Relaxed structures from a DFT study of S on O's site in Dy2O3 (Ia-3)

They can include metastable forms and reference structures, such as a clean host or a free molecule. Learned potentials proposed many of the starting structures, and made any amorphous part.

A periodic cell (Dy64O95S, charge +6), relaxed in r2SCAN:
160
Lattice="-10.5989 -10.5989 0 -10.5989 0 -10.5989 0 -10.5989 -10.5989" pbc="T T T"
Dy -21.188 -21.171 -21.167
O -12.125 -12.032 -20.232
O -14.884 -14.384 -19.838
O -17.285 -16.915 -19.714
Dy -13.005 -10.78 -18.711
Dy -13.642 -15.893 -18.549
Dy -10.489 -7.859 -18.274
Dy -15.962 -13.239 -18.225
O -9.058 -9.397 -17.562
O -17.284 -14.83 -17.377
O -11.718 -12.192 -17.408
O -14.569 -11.631 -17.395
O -16.832 -19.695 -17.309
O -14.875 -17.363 -17.263
Dy -9.735 -11.363 -17.113
O -14.417 -14.491 -16.951
O -19.672 -17.231 -16.948
O -7.426 -11.791 -16.688
O -11.495 -9.659 -16.157
Dy -18.35 -18.794 -16.077
Dy -13.334 -12.919 -15.974
Dy -13.282 -18.191 -15.889
Dy -10.666 -15.851 -15.902
Dy -15.905 -15.849 -15.88
Dy -18.579 -13.559 -15.878
Dy -5.326 -10.603 -15.818
O -17.386 -17.237 -14.877
O -9.689 -10.742 -14.879
O -14.395 -9.238 -14.878
O -14.494 -19.832 -14.845
O -12.121 -14.403 -14.791
S -11.11 -10.099 -14.762
O -11.655 -17.325 -14.523
O -16.969 -14.382 -14.512
O -14.8 -12.09 -14.506
O -11.585 -6.845 -14.514
O -14.546 -16.937 -14.381
O -19.857 -14.846 -14.395
O -9.215 -14.631 -14.376
O -11.924 -11.368 -14.442
O -6.847 -9.451 -14.434
Dy -15.912 -18.508 -13.566
Dy -10.67 -13.331 -13.46
Dy -18.235 -15.88 -13.256
Dy -12.912 -5.269 -13.262
Dy -12.954 -15.913 -13.223
Dy -2.999 -10.59 -13.22
Dy -13.763 -10.548 -13.151
Dy -8.167 -10.552 -13.049
Dy -10.625 -18.537 -12.899
Dy -15.916 -13.268 -12.903
Dy -5.289 -13.264 -12.903
Dy -10.748 -7.881 -12.786
O -9.253 -16.912 -12.124
O -14.543 -14.852 -12.067
O -9.531 -12.053 -12.068
O -17.284 -11.661 -12.071
O -6.659 -11.645 -12.083
O -9.263 -6.367 -12.116
O -11.973 -20.16 -11.999
O -12.055 -9.594 -12.05
O -14.913 -9.093 -11.97
O -4.266 -9.081 -11.95
O -6.387 -6.786 -11.97
O -11.66 -3.834 -11.989
O -11.651 -14.394 -11.946
O -20.167 -12.092 -11.862
O -6.811 -14.508 -11.658
O -9.147 -9.191 -11.749
O -12.126 -17.267 -11.619
O -17.419 -14.526 -11.618
O -14.428 -11.985 -11.614
O -3.826 -11.972 -11.649
O -12.127 -6.697 -11.647
Dy -13.309 -3.037 -10.668
Dy -7.946 -18.161 -10.637
Dy -10.613 -15.899 -10.582
Dy -5.327 -15.875 -10.604
Dy -13.273 -13.602 -10.562
Dy -18.529 -12.942 -10.598
Dy -7.968 -12.925 -10.57
Dy -15.894 -10.607 -10.62
Dy -5.307 -10.601 -10.573
Dy -13.293 -8.302 -10.552
Dy -2.676 -8.292 -10.566
Dy -7.96 -7.597 -10.59
Dy -10.606 -5.329 -10.646
Dy -5.307 -5.337 -10.609
Dy -10.662 -10.608 -10.548
O -9.131 -14.509 -9.555
O -17.336 -9.156 -9.647
O -6.836 -9.232 -9.578
O -14.414 -6.652 -9.572
O -9.142 -3.946 -9.577
O -12.133 -11.963 -9.542
O -3.834 -6.695 -9.53
O -9.554 -17.372 -9.241
O -14.847 -14.446 -9.218
O -16.947 -12.096 -9.186
O -6.393 -12.09 -9.229
O -11.668 -9.105 -9.209
O -9.571 -6.793 -9.223
O -12.052 -4.37 -9.2
O -11.979 -14.873 -9.082
O -9.27 -11.64 -9.127
O -3.96 -9.582 -9.098
O -14.55 -9.549 -9.106
O -6.704 -6.343 -9.092
O -1.1 -9.189 -9.005
O -9.297 -1.008 -8.754
Dy -10.733 -2.854 -8.461
Dy -10.636 -13.237 -8.263
Dy -5.339 -7.966 -8.278
Dy -15.853 -7.87 -8.334
Dy -17.982 -10.474 -8.092
Dy -8.272 -15.826 -7.953
Dy -8.312 -5.327 -7.987
Dy -12.961 -10.589 -7.913
Dy -7.664 -10.582 -7.942
Dy -2.96 -5.369 -7.944
Dy -5.22 -2.749 -7.682
Dy -10.641 -7.929 -7.587
O -14.688 -11.654 -6.783
O -9.27 -9.512 -6.784
O -1.377 -6.511 -6.767
O -11.997 -6.277 -6.76
O -6.652 -4.258 -6.818
O -9.578 -14.386 -6.661
O -11.718 -12.078 -6.658
O -6.388 -9.098 -6.662
O -4.232 -6.853 -6.652
O -9.594 -3.599 -6.657
O -3.787 -3.962 -6.371
O -6.834 -11.954 -6.346
O -12.142 -9.203 -6.333
O -9.138 -6.574 -6.314
Dy -10.587 -15.871 -5.293
Dy -13.271 -12.912 -5.28
Dy -10.63 -10.584 -5.278
Dy -5.365 -10.595 -5.304
Dy -7.995 -8.269 -5.29
Dy -5.251 -5.355 -5.309
Dy -7.812 -3.201 -5.348
Dy -2.686 -7.591 -5.213
O -6.803 -6.646 -4.265
O -1.513 -3.933 -4.263
O -9.132 -11.952 -4.207
O -9.581 -9.092 -3.903
O -6.272 -3.847 -3.935
O -4.297 -1.476 -3.916
O -12.005 -11.644 -3.784
O -6.694 -9.537 -3.785
O -3.884 -6.38 -3.838
Dy -10.614 -13.227 -2.965
Dy -5.355 -7.93 -3.001
Dy -8.309 -10.585 -2.624
Dy -7.612 -5.287 -2.634
O -3.944 -4.28 -1.536
O -6.361 -6.756 -1.405
O -9.132 -9.207 -0.999

A periodic cell (Dy32O47S, charge +6), relaxed in r2SCAN:
80
Lattice="0 0 -10.5989 0 10.5989 0 10.5989 0 0" pbc="T T T"
Dy 7.942 2.309 -10.555
Dy 10.552 5.346 -10.561
Dy 5.293 10.587 -10.594
Dy 5.356 5.407 -10.494
Dy 2.676 8.219 -10.522
Dy 10.481 10.473 -10.549
Dy 2.49 2.984 -10.305
O 6.77 3.929 -9.569
O 1.459 6.673 -9.562
O 9.081 9.226 -9.576
O 3.685 1.332 -9.543
O 9.603 1.461 -9.233
O 3.868 4.216 -9.235
O 6.315 6.799 -9.236
O 4.231 9.114 -9.207
O 6.65 1.047 -9.128
O 0.931 3.835 -9.143
O 9.191 6.359 -9.108
O 1.34 9.566 -9.093
Dy 5.318 2.649 -8.334
Dy 10.571 7.918 -8.298
Dy 2.28 5.367 -7.962
Dy 8.249 10.597 -7.986
Dy 7.614 5.295 -7.945
Dy 2.948 10.554 -7.921
Dy 10.554 2.633 -7.551
Dy 5.279 7.934 -7.624
O 9.201 4.231 -6.793
O 3.921 6.327 -6.827
O 6.663 9.54 -6.825
O 4.304 1.491 -6.677
O 6.295 3.804 -6.691
O 1.023 6.798 -6.699
O 9.501 9.07 -6.708
O 1.401 1.11 -6.555
O 9.065 1.322 -6.352
O 1.501 3.989 -6.374
O 6.787 6.677 -6.375
O 3.808 9.23 -6.31
Dy 2.813 2.532 -5.577
Dy 7.944 2.987 -5.386
Dy 2.635 7.583 -5.369
Dy 10.481 10.437 -5.442
Dy 5.405 10.509 -5.44
Dy 10.56 5.332 -5.344
Dy 5.33 5.357 -5.328
Dy 7.913 8.249 -5.311
O 6.693 1.371 -4.274
O 9.089 6.677 -4.262
O 1.434 9.211 -4.335
O 3.907 3.94 -4.189
O 9.6 3.731 -3.982
O 6.763 4.307 -3.861
O 4.19 6.815 -3.931
O 6.327 9.11 -3.944
O 1.321 6.368 -3.812
O 9.213 9.574 -3.828
O 3.466 1.384 -3.512
Dy 5.597 2.727 -3.058
Dy 10.507 7.926 -3
S 2.637 2.438 -2.668
Dy 2.882 5.415 -2.72
Dy 8.285 5.362 -2.659
Dy 2.427 10.064 -2.675
Dy 7.61 10.575 -2.649
Dy 5.366 7.875 -2.338
Dy 10.377 2.813 -2.25
O 1.807 1.486 -1.723
O 3.685 3.026 -1.728
O 9.299 1.052 -1.506
O 6.666 6.284 -1.478
O 3.999 9.404 -1.489
O 6.36 1.56 -1.377
O 1.354 4.175 -1.4
O 9.534 6.821 -1.367
O 1.083 9.097 -1.356
O 9.055 3.951 -1.06
O 3.789 6.544 -1.057
O 6.8 9.238 -1.062
Dy 7.936 7.614 -0.006

A periodic cell (Dy32O47S, charge +6), relaxed in r2SCAN:
80
Lattice="0 0 -10.5989 0 10.5989 0 10.5989 0 0" pbc="T T T"
Dy 7.88 2.264 -10.58
Dy 2.722 2.991 -10.596
Dy 10.582 5.356 -10.559
Dy 0.034 10.515 -10.583
O 3.803 1.357 -9.584
O 6.792 3.902 -9.583
O 1.516 6.696 -9.589
O 9.107 9.17 -9.613
O 6.662 0.998 -9.151
O 6.332 6.774 -9.241
O 4.27 9.099 -9.232
O 9.491 1.402 -9.058
O 1.117 3.835 -9.063
O 3.938 4.259 -9.149
O 9.232 6.33 -9.07
O 1.371 9.558 -9.063
Dy 5.309 2.637 -8.377
Dy 0.005 7.929 -8.354
Dy 2.428 5.45 -8.126
Dy 8.169 10.396 -8.145
Dy 7.578 5.293 -7.994
Dy 3.034 10.559 -7.988
Dy 10.59 2.635 -7.737
Dy 5.3 7.925 -7.63
O 9.191 4.138 -6.773
O 3.929 6.333 -6.785
O 6.671 9.522 -6.788
O 1.424 1.121 -6.665
O 4.408 1.423 -6.735
O 6.223 3.828 -6.709
O 1.062 6.746 -6.73
O 9.528 9.099 -6.74
O 6.828 6.66 -6.355
O 3.778 9.199 -6.352
O 9.698 1.754 -5.504
O 0.944 3.513 -5.547
Dy 3.017 2.268 -5.427
Dy 7.646 3.03 -5.36
Dy 10.425 5.609 -5.415
Dy 0.15 10.228 -5.443
Dy 5.304 5.38 -5.289
Dy 2.696 7.573 -5.291
Dy 7.896 8.283 -5.287
Dy 5.308 10.481 -5.299
S 0.082 2.593 -4.677
O 6.771 1.34 -4.322
O 3.82 3.945 -4.319
O 9.024 6.647 -4.189
O 1.564 9.232 -4.199
O 9.744 3.587 -3.95
O 3.803 1.075 -3.852
O 1.278 6.319 -3.87
O 4.224 6.792 -3.913
O 6.376 9.083 -3.914
O 9.322 9.566 -3.875
O 6.752 4.214 -3.823
Dy 5.295 2.642 -2.961
Dy 0 7.933 -2.911
Dy 2.953 5.302 -2.653
Dy 7.646 10.577 -2.657
Dy 8.225 5.347 -2.543
Dy 2.412 10.48 -2.544
Dy 5.313 7.923 -2.317
Dy 10.575 2.664 -1.914
O 6.672 6.327 -1.514
O 3.953 9.521 -1.51
O 9.234 1.019 -1.4
O 6.357 1.477 -1.415
O 4.238 3.796 -1.414
O 1.365 4.26 -1.392
O 9.545 6.767 -1.343
O 1.075 9.079 -1.337
O 1.508 1.348 -1.101
O 3.8 6.651 -1.06
O 6.814 9.217 -1.063
O 9.105 3.921 -0.994
Dy 5.301 5.29 -0.032
Dy 7.909 7.586 -0.009
Dy 2.708 8.268 0.001
Dy 5.306 10.575 -0.032

A periodic cell (Dy32O47S, charge +6), relaxed in HSE06:
80
Lattice="0 0 -10.5989 0 10.5989 0 10.5989 0 0" pbc="T T T"
Dy 7.864 2.39 -10.553
Dy 5.302 0.022 -10.544
Dy 0.01 5.3 -10.518
Dy 2.84 8.184 -10.443
Dy 0.12 0.178 -10.288
O 3.769 1.368 -9.59
O 6.838 3.947 -9.577
O 1.508 6.677 -9.562
O 9.186 9.337 -9.572
O 6.383 6.825 -9.253
O 9.509 1.591 -9.245
O 1.077 3.761 -9.241
O 4.303 9.1 -9.199
O 1.441 9.552 -9.155
O 6.662 1.074 -9.116
O 3.952 4.277 -9.139
O 9.236 6.386 -9.109
Dy 5.321 2.71 -8.319
Dy 0.014 7.918 -8.322
Dy 3.052 0.008 -7.957
Dy 8.233 0.017 -7.96
Dy 2.354 5.312 -7.97
Dy 7.633 5.312 -7.97
Dy 0.013 2.702 -7.596
Dy 5.322 7.913 -7.625
O 9.232 4.237 -6.823
O 3.951 6.347 -6.798
O 6.669 9.543 -6.811
O 1.441 1.072 -6.727
O 4.327 1.51 -6.742
O 6.365 3.806 -6.69
O 1.07 6.84 -6.69
O 9.534 9.047 -6.662
O 1.516 3.946 -6.377
O 6.835 6.677 -6.365
O 9.181 1.294 -6.316
O 3.787 9.244 -6.349
Dy 0.095 10.444 -5.604
Dy 2.875 2.453 -5.51
Dy 0.015 5.305 -5.408
Dy 7.864 8.221 -5.377
Dy 5.3 10.587 -5.381
Dy 7.959 2.961 -5.331
Dy 5.35 5.316 -5.319
Dy 2.706 7.596 -5.329
O 6.712 1.379 -4.288
O 3.86 3.961 -4.289
O 9.132 6.735 -4.247
O 1.449 9.277 -4.149
O 9.675 3.753 -3.994
O 6.358 9.102 -3.954
O 3.795 1.137 -3.891
O 1.428 6.257 -3.861
O 4.293 6.813 -3.94
O 6.737 4.25 -3.826
O 9.331 9.8 -3.563
Dy 5.309 2.73 -3.024
Dy 0.064 7.649 -3.048
Dy 7.284 0.012 -2.664
S 10.27 0.033 -2.681
Dy 3.075 5.317 -2.666
Dy 8.281 5.298 -2.661
Dy 2.531 10.591 -2.66
Dy 0.087 2.955 -2.279
Dy 5.323 7.887 -2.305
O 9.334 0.855 -1.796
O 0.268 9.611 -1.724
O 1.418 4.373 -1.478
O 6.743 6.359 -1.512
O 3.826 9.488 -1.451
O 6.345 1.514 -1.376
O 4.296 3.824 -1.395
O 9.643 6.775 -1.367
O 1.462 1.398 -1.26
O 9.157 3.848 -1.094
O 3.856 6.674 -1.039
O 6.726 9.24 -1.041
Dy 2.714 3.03 -0.016
Dy 5.35 5.319 -0.012
Dy 7.984 7.663 -0.011

A periodic cell (Dy32O47S, charge +5, net moment 1 μB), relaxed in HSE06:
80
Lattice="0 0 -10.5989 0 10.5989 0 10.5989 0 0" pbc="T T T"
Dy 2.697 8.244 -10.56
Dy 7.881 2.388 -10.548
Dy 0 5.311 -10.528
Dy 5.312 10.591 -10.547
Dy 0.128 0.021 -10.408
O 3.769 1.367 -9.617
O 6.82 3.949 -9.585
O 1.495 6.68 -9.56
O 9.152 9.283 -9.596
O 9.544 1.536 -9.299
O 1.066 3.777 -9.251
O 6.354 6.813 -9.247
O 4.244 9.108 -9.233
O 6.668 1.083 -9.114
O 3.927 4.264 -9.139
O 9.221 6.354 -9.106
O 1.38 9.576 -9.023
Dy 5.31 2.703 -8.332
Dy 10.592 7.9 -8.319
Dy 3.046 0.013 -7.974
Dy 8.236 0.003 -7.997
Dy 2.336 5.317 -7.97
Dy 7.61 5.307 -7.968
Dy 5.282 7.933 -7.651
Dy 0.001 2.7 -7.627
O 9.22 4.242 -6.821
O 3.931 6.354 -6.797
O 6.645 9.552 -6.83
O 1.438 1.109 -6.742
O 4.318 1.522 -6.739
O 6.349 3.804 -6.696
O 1.058 6.846 -6.684
O 9.497 9.032 -6.692
O 1.492 3.957 -6.368
O 6.807 6.679 -6.372
O 3.77 9.251 -6.353
O 9.165 1.295 -6.347
Dy 0.098 10.436 -5.679
Dy 2.852 2.442 -5.497
Dy 10.59 5.343 -5.385
Dy 7.858 8.214 -5.386
Dy 5.281 10.591 -5.371
Dy 7.948 2.962 -5.338
Dy 5.33 5.316 -5.322
Dy 2.686 7.61 -5.329
O 6.712 1.375 -4.287
O 3.839 3.968 -4.285
O 9.127 6.772 -4.223
O 1.414 9.323 -4.21
O 9.649 3.776 -3.999
O 6.369 9.102 -3.958
O 3.771 1.129 -3.887
O 4.283 6.828 -3.949
O 6.715 4.246 -3.834
O 1.407 6.311 -3.836
O 9.358 9.782 -3.591
Dy 5.286 2.712 -3.021
Dy 0.11 7.744 -2.933
S 10.301 0.143 -2.821
Dy 7.298 0.005 -2.663
Dy 3.061 5.338 -2.67
Dy 8.274 5.32 -2.675
Dy 2.495 10.509 -2.604
Dy 0.074 2.984 -2.289
Dy 5.326 7.893 -2.309
O 9.361 0.85 -1.814
O 1.411 4.389 -1.484
O 6.706 6.336 -1.511
O 3.973 9.534 -1.489
O 6.373 1.514 -1.379
O 4.271 3.824 -1.397
O 9.577 6.751 -1.362
O 1.425 1.413 -1.311
O 1.03 9.113 -1.327
O 9.146 3.857 -1.097
O 3.826 6.699 -1.052
O 6.775 9.229 -1.044
Dy 2.689 3.021 -0.025
Dy 5.307 5.329 -0.01
Dy 7.962 7.623 -0.007

A periodic cell (Dy32O47S, charge +4), relaxed in HSE06:
80
Lattice="0 0 -10.5989 0 10.5989 0 10.5989 0 0" pbc="T T T"
Dy 7.92 2.371 -10.57
Dy 5.317 0.004 -10.549
Dy 0.017 5.334 -10.54
Dy 2.754 8.199 -10.52
Dy 0.13 10.526 -10.524
O 3.786 1.379 -9.602
O 6.847 3.936 -9.578
O 9.152 9.25 -9.606
O 1.516 6.662 -9.521
O 9.589 1.492 -9.339
O 1.069 3.791 -9.248
O 6.344 6.801 -9.234
O 4.289 9.149 -9.195
O 6.693 1.089 -9.121
O 3.939 4.258 -9.131
O 9.23 6.354 -9.098
O 1.377 9.587 -9.03
Dy 5.326 2.696 -8.328
Dy 0.011 7.909 -8.313
Dy 3.027 0.022 -7.977
Dy 8.263 0.002 -8.02
Dy 7.619 5.31 -7.959
Dy 2.344 5.303 -7.947
Dy 10.595 2.693 -7.646
Dy 5.296 7.945 -7.628
O 9.227 4.249 -6.814
O 3.937 6.362 -6.787
O 6.657 9.571 -6.823
O 1.425 1.119 -6.727
O 4.306 1.536 -6.728
O 6.351 3.815 -6.687
O 1.065 6.842 -6.674
O 9.509 9.045 -6.697
O 9.139 1.323 -6.385
O 1.483 3.952 -6.351
O 6.823 6.691 -6.355
O 3.768 9.257 -6.354
Dy 0.057 10.475 -5.639
Dy 2.834 2.427 -5.47
Dy 10.59 5.362 -5.362
Dy 7.88 8.247 -5.364
Dy 5.269 10.595 -5.363
Dy 7.949 2.972 -5.331
Dy 5.333 5.329 -5.309
Dy 2.674 7.627 -5.318
O 6.691 1.392 -4.295
O 3.83 3.978 -4.283
O 9.131 6.785 -4.218
O 1.421 9.328 -4.231
O 9.637 3.802 -3.988
O 6.35 9.107 -3.961
O 3.75 1.115 -3.865
O 4.275 6.835 -3.943
O 6.709 4.253 -3.821
O 1.39 6.356 -3.81
O 9.278 9.822 -3.685
Dy 5.269 2.71 -3.018
S 10.265 0.2 -2.862
Dy 0.112 7.843 -2.899
Dy 7.296 0.019 -2.669
Dy 8.289 5.34 -2.678
Dy 3.043 5.35 -2.663
Dy 2.455 10.46 -2.559
Dy 0.048 2.956 -2.29
Dy 5.336 7.896 -2.306
O 9.28 0.971 -1.849
O 1.408 4.372 -1.485
O 6.712 6.332 -1.505
O 4.021 9.538 -1.485
O 6.362 1.533 -1.376
O 4.257 3.821 -1.393
O 9.568 6.778 -1.357
O 1.437 1.406 -1.279
O 1.212 8.944 -1.252
O 9.153 3.893 -1.085
O 3.863 6.671 -1.049
O 6.796 9.233 -1.038
Dy 2.677 3.009 -0.023
Dy 5.326 5.299 -0.013
Dy 7.955 7.612 0.001

A periodic cell (Dy32O47S, charge +3, net moment 1 μB), relaxed in HSE06:
80
Lattice="0 0 -10.5989 0 10.5989 0 10.5989 0 0" pbc="T T T"
Dy 7.916 2.271 -10.554
Dy 2.684 2.988 -10.594
Dy 0.002 5.317 -10.56
Dy 5.305 5.292 -10.596
Dy 7.934 7.607 -10.58
Dy 2.669 8.271 -10.56
Dy 0.001 10.548 -10.556
Dy 5.317 10.577 -10.577
O 3.786 1.352 -9.561
O 6.809 3.917 -9.554
O 1.479 6.685 -9.575
O 9.084 9.22 -9.544
O 9.565 1.478 -9.165
O 1.048 3.781 -9.244
O 6.342 6.79 -9.223
O 4.25 9.105 -9.202
O 6.675 1.018 -9.087
O 3.937 4.248 -9.13
O 9.222 6.319 -9.082
O 1.36 9.567 -9.043
Dy 5.295 2.646 -8.345
Dy 10.589 7.92 -8.331
Dy 7.603 5.298 -7.953
Dy 2.384 5.355 -8.015
Dy 8.259 10.545 -7.974
Dy 2.998 10.584 -7.935
Dy 0.05 2.672 -7.593
Dy 5.311 7.953 -7.607
O 3.948 6.365 -6.783
O 6.663 9.554 -6.756
O 4.319 1.497 -6.701
O 6.269 3.803 -6.688
O 9.213 4.199 -6.739
O 1.055 6.866 -6.676
O 9.492 9.002 -6.695
O 1.391 1.05 -6.604
O 1.628 4.046 -6.46
O 9.093 1.292 -6.273
O 6.807 6.656 -6.345
O 3.787 9.227 -6.335
Dy 2.848 2.449 -5.46
Dy 7.755 2.961 -5.38
Dy 0.067 5.403 -5.417
Dy 10.58 10.288 -5.406
Dy 5.308 5.353 -5.281
Dy 2.691 7.605 -5.284
Dy 7.896 8.236 -5.263
Dy 5.269 10.556 -5.276
S 0.046 2.378 -4.687
O 6.735 1.353 -4.255
O 3.853 3.97 -4.239
O 9.104 6.569 -4.238
O 1.52 9.257 -4.205
O 9.697 3.489 -3.973
O 4.262 6.813 -3.903
O 6.33 9.091 -3.904
O 3.76 1.121 -3.836
O 6.747 4.214 -3.818
O 1.364 6.327 -3.819
O 9.244 9.497 -3.804
Dy 5.283 2.644 -2.968
Dy 0.002 7.901 -2.939
Dy 2.992 5.309 -2.631
Dy 8.237 5.336 -2.584
Dy 2.395 10.49 -2.564
Dy 7.61 10.585 -2.645
Dy 5.311 7.937 -2.282
Dy 10.559 2.643 -1.996
O 1.363 4.257 -1.469
O 6.68 6.33 -1.506
O 3.945 9.541 -1.485
O 9.216 1.005 -1.423
O 6.336 1.482 -1.364
O 4.257 3.806 -1.372
O 9.534 6.784 -1.347
O 1.061 9.062 -1.329
O 1.505 1.344 -1.124
O 9.081 3.916 -1.04
O 3.808 6.67 -1.023
O 6.806 9.219 -1.039

A periodic cell (Dy32O47S, charge +2), relaxed in HSE06:
80
Lattice="0 0 -10.5989 0 10.5989 0 10.5989 0 0" pbc="T T T"
Dy 7.907 2.271 -10.555
Dy 2.689 2.994 -10.57
Dy 5.319 5.284 -10.593
Dy 7.944 7.598 -10.581
Dy 2.661 8.265 -10.573
Dy 10.594 10.537 -10.561
Dy 5.29 10.583 -10.59
Dy 0.007 5.339 -10.537
O 9.116 9.191 -9.565
O 3.789 1.355 -9.543
O 6.806 3.913 -9.533
O 1.488 6.69 -9.548
O 9.575 1.48 -9.236
O 1.036 3.775 -9.237
O 6.353 6.774 -9.219
O 4.25 9.091 -9.217
O 6.649 1.021 -9.113
O 3.948 4.247 -9.111
O 9.228 6.333 -9.061
O 1.369 9.555 -9.06
Dy 5.312 2.642 -8.315
Dy -0.001 7.931 -8.291
Dy 2.372 5.338 -7.991
Dy 8.22 10.538 -7.992
Dy 7.624 5.278 -7.934
Dy 2.993 10.577 -7.932
Dy 0.012 2.619 -7.586
Dy 5.3 7.929 -7.611
O 3.944 6.346 -6.76
O 6.646 9.52 -6.764
O 1.405 1.036 -6.654
O 4.324 1.478 -6.696
O 6.323 3.775 -6.66
O 9.242 4.204 -6.723
O 1.061 6.83 -6.655
O 9.49 9.015 -6.684
O 8.995 1.273 -6.454
O 1.606 3.999 -6.465
O 6.809 6.643 -6.35
O 3.796 9.218 -6.339
Dy 2.838 2.447 -5.457
Dy 7.867 2.894 -5.374
Dy 0.084 5.351 -5.372
Dy 10.486 10.435 -5.425
Dy 5.339 5.326 -5.268
Dy 2.675 7.625 -5.277
Dy 7.906 8.23 -5.271
Dy 5.28 10.552 -5.278
S 0.227 2.404 -4.438
O 6.752 1.332 -4.24
O 3.859 3.964 -4.245
O 9.116 6.575 -4.248
O 1.475 9.314 -4.243
O 9.716 3.568 -3.893
O 4.262 6.803 -3.906
O 6.332 9.077 -3.905
O 3.784 1.108 -3.842
O 6.762 4.196 -3.807
O 1.378 6.35 -3.803
O 9.216 9.51 -3.812
Dy 5.298 2.64 -2.98
Dy 10.597 7.931 -2.971
Dy 2.994 5.3 -2.628
Dy 8.264 5.317 -2.595
Dy 2.377 10.515 -2.584
Dy 7.607 10.576 -2.634
Dy 5.311 7.925 -2.288
Dy 10.565 2.675 -1.905
O 6.689 6.32 -1.511
O 3.93 9.537 -1.507
O 9.204 1.001 -1.428
O 6.325 1.475 -1.368
O 4.266 3.797 -1.37
O 1.384 4.296 -1.422
O 9.547 6.797 -1.356
O 1.066 9.066 -1.354
O 1.525 1.342 -1.088
O 9.054 3.955 -0.98
O 3.816 6.661 -1.02
O 6.79 9.21 -1.025

A periodic cell (Dy32O47S), relaxed in HSE06:
80
Lattice="0 0 -10.5989 0 10.5989 0 10.5989 0 0" pbc="T T T"
Dy 7.899 2.294 -10.559
Dy 2.64 2.998 -10.57
Dy 5.285 5.295 -10.586
Dy 7.924 7.615 -10.581
Dy 10.594 10.591 -10.579
Dy 10.581 5.357 -10.545
O 3.807 1.364 -9.572
O 1.494 6.685 -9.551
O 9.098 9.22 -9.561
O 6.774 3.924 -9.524
O 4.27 9.057 -9.26
O 9.538 1.498 -9.22
O 1.012 3.808 -9.219
O 6.344 6.764 -9.209
O 6.65 1.024 -9.116
O 3.918 4.245 -9.079
O 9.208 6.352 -9.063
O 1.373 9.528 -9.104
Dy 5.317 2.645 -8.303
Dy -0.001 7.925 -8.295
Dy 2.304 5.32 -7.952
Dy 3.028 10.553 -7.984
Dy 8.244 10.577 -7.969
Dy 7.621 5.265 -7.917
Dy 0.007 2.62 -7.587
Dy 5.292 7.917 -7.611
O 1.418 1.008 -6.905
O 3.933 6.319 -6.783
O 6.653 9.516 -6.801
O 4.358 1.414 -6.735
O 9.241 4.221 -6.734
O 9.477 9.016 -6.731
O 6.358 3.759 -6.636
O 1.027 6.795 -6.641
O 9.083 1.299 -6.381
O 1.552 3.941 -6.399
O 6.8 6.644 -6.344
O 3.799 9.192 -6.346
Dy 2.843 2.382 -5.482
Dy 0.017 10.419 -5.486
Dy 5.33 5.292 -5.28
Dy 2.66 7.579 -5.289
Dy 7.932 8.252 -5.293
Dy 5.307 10.548 -5.287
Dy 7.991 2.944 -5.244
Dy 0.03 5.229 -5.233
O 3.837 3.93 -4.274
O 9.118 6.665 -4.254
O 1.517 9.22 -4.257
O 6.795 1.341 -4.237
S 0.831 1.789 -4.082
O 4.261 6.778 -3.914
O 6.353 9.071 -3.915
O 9.245 9.537 -3.86
O 3.924 1.046 -3.847
O 9.468 3.879 -3.793
O 6.66 4.242 -3.776
O 1.378 6.336 -3.775
Dy 5.296 2.629 -2.985
Dy 0 7.953 -2.991
Dy 7.649 10.586 -2.658
Dy 2.308 0.01 -2.646
Dy 2.988 5.269 -2.643
Dy 8.246 5.351 -2.63
Dy 5.283 7.945 -2.304
Dy 10.47 2.786 -2.026
O 6.628 6.365 -1.469
O 3.913 9.561 -1.517
O 9.18 1.051 -1.422
O 6.332 1.48 -1.374
O 4.244 3.783 -1.363
O 1.36 4.329 -1.411
O 9.537 6.839 -1.352
O 1.045 9.12 -1.381
O 6.795 9.228 -1.05
O 1.466 1.396 -1.017
O 3.782 6.657 -1.043
O 8.989 4.024 -0.923
Dy 2.639 8.285 -0.017
Dy 5.288 10.59 -0.023
